Computed properties of FeMnNi3 (Cmcm)

FeMnNi3 was built from FeCoNi3 (Cmcm) by replacing Co by Mn.

Quantum ESPRESSO relaxed the cell in PBEsol, with GBRV 1.5 ultrasoft PBEsol pseudopotentials, cutoffs of 45 Ry for the orbitals and 360 Ry for the density, and Gaussian smearing of 0.1 eV. A copy was also relaxed with the machine-learned potential PET-OMat-S.

Computing times, on virtual CPUs of a shared Intel Xeon server
Method | k-points | One run
PBEsol (Quantum ESPRESSO) | 9×8×8 | 8.4 min on 16 CPUs
PET-OMat-S | n/a | 1.4 s on 1 CPU
PBEsol+DMFT (w2dynamics) | 10×10×10 | not given
One run is the wall time to compute the 10-atom cell from scratch, at fixed geometry with those k-points, plus any analysis of its bands, orbitals and charges, which differs between methods. DMFT's k-points and times are for primitive cells, which can have fewer atoms, and one run covers its bands and all the iterations of its loop.

The formation energy's elemental references include antiferromagnetic fcc Mn. The density of states is a broadened average over interpolated bands, and can be 20% or more from the value at the Fermi level itself. The spins were started parallel, and another order may lie lower.

{"space_group": "Cmcm (No. 63)", "abc_angstrom": [3.404, 18.083, 3.598], "angles": [90, 90, 90], "sites": [["Fe", "4c", 0, 0.1563, 0.25], ["Mn", "4c", 0, 0.0525, 0.75], ["Ni", "4c", 0, 0.3482, 0.25], ["Ni", "4c", 0, 0.5522, 0.25], ["Ni", "4c", 0, 0.2499, 0.75]]}

At 0 K, PET-OMat-S finds no imaginary vibration in a supercell of 80 atoms.

Formation energy (eV/atom): PBEsol gives −0.008, PET-OMat-S gives −0.041
Spin moment per atom (μB): PBEsol gives 1.62
Volume per atom (Å³): PBEsol gives 11.07, PET-OMat-S gives 11.55
Bulk modulus (GPa): PET-OMat-S gives 152
Density of states at E_F (states/eV per atom): PBEsol gives 0.83

It has no band gap in PBEsol, and the states at the Fermi level are mainly Ni d, Mn d and Fe d. In VASP, PBEsol gives a density of states at E_F of 0.91 states/eV per atom. Dynamical mean-field theory (PBEsol+DMFT in w2dynamics; U = 6.6 eV and J = 0.82 eV on Fe d; U = 6 eV and J = 0.76 eV on Mn d; U = 8.5 eV and J = 0.93 eV on Ni d) describes the paramagnet at 600 K. Such results depend on U and J. The paramagnet is a bad metal, in which d electrons of Fe and Mn scatter too strongly to form quasiparticles, so it has no mass enhancement. It has unscreened d moments of up to 3.3 μB.